Relaxed structures: La2Cu2In

Films of La2Cu2In with (101) faces were cut to different thicknesses. Each has the bulk's composition, and bare surfaces. The in-plane lattice was held at the bulk's, and all atoms relaxed.

La2Cu2In (P4/mbm), relaxed in PBE (VASP):
{"group": "P4/mbm", "cell": {"a": 7.912, "c": 3.931}, "sites": [["Cu", "4g", 0.1159, 0.6159, 0], ["In", "2a", 0, 0, 0], ["La", "4h", 0.1789, 0.3211, 0.5]]}

The (101) surface of La2Cu2In (P4/mbm), 3.5 Å film, relaxed in PBE (VASP):
10
Lattice="7.9164 0 0 0 8.8367 0 0 0 16.0429" pbc="T T F"
La 2.73 6.427 6.678
Cu 6.912 2.948 6.918
Cu 1.067 4.278 7.586
La 5.319 0.522 8.024
La 1.361 1.21 8.019
In 7.722 6.926 7.97
In 3.764 3.642 8.073
Cu 5.025 6.291 8.456
Cu 2.953 7.62 9.125
La 6.688 4.142 9.365

The (101) surface of La2Cu2In (P4/mbm), 5.3 Å film, relaxed in PBE (VASP):
15
Lattice="7.9164 0 0 0 8.8367 0 0 0 17.8147" pbc="T T F"
La 2.365 6.147 6.833
La 5.331 0.176 7.493
Cu 6.743 2.873 7.452
In 4.031 3.438 7.591
La 1.443 1.162 7.793
Cu 0.92 4.074 8.188
Cu 4.808 6.15 8.651
In 0 7.046 8.907
Cu 3.109 7.941 9.164
Cu 6.997 1.181 9.627
La 6.473 4.093 10.022
In 3.885 1.817 10.224
La 2.585 5.079 10.321
Cu 1.174 2.382 10.362
La 5.552 7.945 10.981

The (101) surface of La2Cu2In (P4/mbm), 7.1 Å film, relaxed in PBE (VASP):
20
Lattice="7.9164 0 0 0 8.8367 0 0 0 19.5866" pbc="T T F"
Cu 6.798 2.981 6.811
La 2.441 6.429 6.792
In 3.99 3.512 7.323
Cu 0.994 4.13 7.55
La 5.451 0.381 7.876
La 1.434 1.317 8.287
Cu 4.92 6.22 8.436
In 7.843 7.003 8.92
Cu 3.121 7.898 9.183
La 6.549 3.867 9.472
La 2.591 4.911 10.115
Cu 7.079 0.88 10.404
In 3.885 1.775 10.667
Cu 0.962 2.558 11.15
La 5.392 7.46 11.3
La 1.493 8.397 11.711
Cu 4.952 4.648 12.036
In 0.032 5.266 12.263
La 6.399 2.349 12.794
Cu 2.84 5.797 12.775
